Relaxed structures: ZnIn2S4

One point defect at a time was put into ZnIn2S4: S vacancy; Zn-on-In antisite. The perfect cell has 28 atoms. Its lattice was held, and the atoms relaxed.

A neutral S vacancy in ZnIn2S4 (I41/amd), 28-atom cell, relaxed in PBEsol (VASP):
27
Lattice="5.2912 0 -5.2912 5.2912 0 5.2912 0 -10.5863 0" pbc="T T T"
S 3.993 -9.459 -3.98
S 3.99 -3.997 -3.827
Zn 2.701 -8.012 -2.59
S 6.671 -9.227 -1.382
In 6.448 -6.591 -1.422
S 3.917 -6.51 -1.374
S 1.311 -9.459 -1.298
S 1.464 -3.997 -1.301
S 6.556 -3.992 -1.208
In 4.163 -2.824 -1.128
Zn 5.658 -10.256 0.367
S 6.529 -6.746 1.238
In 3.869 -6.591 1.157
In 9.227 -1.492 1.152
In 1.289 -9.359 1.289
S 1.282 -6.74 1.282
S 4.083 -3.992 1.265
S 1.272 -1.372 1.272
S 3.909 -9.227 1.38
In 6.728 -4.229 1.437
S 6.664 -1.445 1.373
Zn 2.654 -2.807 2.654
S 3.836 -6.623 3.836
In 6.444 -1.492 3.936
S 3.917 -1.255 3.917
In 3.989 -9.179 3.989
Zn 5.204 -5.266 5.204

A neutral Zn-on-In antisite in ZnIn2S4 (I41/amd), 28-atom cell, spin-polarized, relaxed in PBEsol (VASP):
{"group": "P2/m", "cell": {"a": 7.483, "b": 7.483, "c": 10.586, "beta": 90.0}, "sites": [["In", "1a", 0, 0, 0], ["In", "1d", 0.5, 0, 0], ["In", "1f", 0, 0.5, 0.5], ["In", "4o", 0.2556, 0.2518, 0.2533], ["S", "2m", 0.0111, 0, 0.2481], ["S", "2m", 0.496, 0, 0.2466], ["S", "2n", 0.0093, 0.5, 0.2536], ["S", "2n", 0.4975, 0.5, 0.263], ["S", "4o", 0.2505, 0.2433, 0.0051], ["S", "4o", 0.2585, 0.2643, 0.4987], ["Zn", "1h", 0.5, 0.5, 0.5], ["Zn", "2m", 0.2471, 0, 0.62], ["Zn", "2n", 0.2533, 0.5, 0.8727]]}
